Relaxed structures: TiNbSi4

In TiNbSi4, every Si atom was replaced by Al or Ge. Each began in the structure of TiNbSi4, and the atoms and the lattice relaxed within its symmetry.

TiNbAl4 (Amm2), relaxed in PBE (GPAW):
{"group": "Amm2", "cell": {"a": 3.792, "b": 3.924, "c": 13.212}, "sites": [["Al", "2a", 0, 0, 0.4238], ["Al", "2a", 0, 0, 0.7493], ["Al", "2b", 0.5, 0, 0.25], ["Al", "2b", 0.5, 0, 0.5775], ["Nb", "2b", 0.5, 0, 0.9146], ["Ti", "2a", 0, 0, 0.0848]]}

TiNbGe4 (Amm2), held on the lattice of TiNbSi4, relaxed in PBE (GPAW):
{"group": "Amm2", "cell": {"a": 3.598, "b": 3.556, "c": 13.809}, "sites": [["Ge", "2a", 0, 0, 0.2528], ["Ge", "2a", 0, 0, 0.5595], ["Ge", "2b", 0.5, 0, 0.4319], ["Ge", "2b", 0.5, 0, 0.7531], ["Nb", "2b", 0.5, 0, 0.106], ["Ti", "2a", 0, 0, 0.8967]]}
